Relaxed structures: Ta2NbCN2

In Ta2NbCN2, every Nb atom was replaced by V or W. Each began in the structure of Ta2NbCN2, and the atoms and the lattice relaxed within its symmetry.

Ta2NbCN2 (P3m1), relaxed in PBE (VASP):
{"group": "P3m1", "cell": {"a": 2.993, "c": 8.664}, "sites": [["C", "1a", 0, 0, 0.3314], ["N", "1a", 0, 0, 0.6728], ["N", "1a", 0, 0, 0.9965], ["Nb", "1b", "1/3", "2/3", 0.4977], ["Ta", "1b", "1/3", "2/3", 0.1686], ["Ta", "1b", "1/3", "2/3", 0.833]]}

Ta2VCN2 (P3m1), relaxed in PBE (CP2K):
{"group": "P3m1", "cell": {"a": 2.924, "c": 8.385}, "sites": [["C", "1a", 0, 0, 0.345], ["N", "1a", 0, 0, 0.6611], ["N", "1a", 0, 0, 0.9967], ["Ta", "1b", "1/3", "2/3", 0.1735], ["Ta", "1b", "1/3", "2/3", 0.8263], ["V", "1b", "1/3", "2/3", 0.4974]]}

Ta2WCN2 (P3m1), relaxed in PBE (VASP):
{"group": "P3m1", "cell": {"a": 2.943, "c": 8.666}, "sites": [["C", "1a", 0, 0, 0.3428], ["N", "1a", 0, 0, 0.662], ["N", "1a", 0, 0, 0.9963], ["Ta", "1b", "1/3", "2/3", 0.1684], ["Ta", "1b", "1/3", "2/3", 0.8316], ["W", "1b", "1/3", "2/3", 0.4989]]}

Ta2VCN2 (P3m1), held on the lattice of Ta2NbCN2, relaxed in PBE (CP2K):
{"group": "P3m1", "cell": {"a": 2.98, "c": 8.616}, "sites": [["C", "1a", 0, 0, 0.344], ["N", "1a", 0, 0, 0.664], ["N", "1a", 0, 0, 0.9963], ["Ta", "1b", "1/3", "2/3", 0.1732], ["Ta", "1b", "1/3", "2/3", 0.8264], ["V", "1b", "1/3", "2/3", 0.496]]}
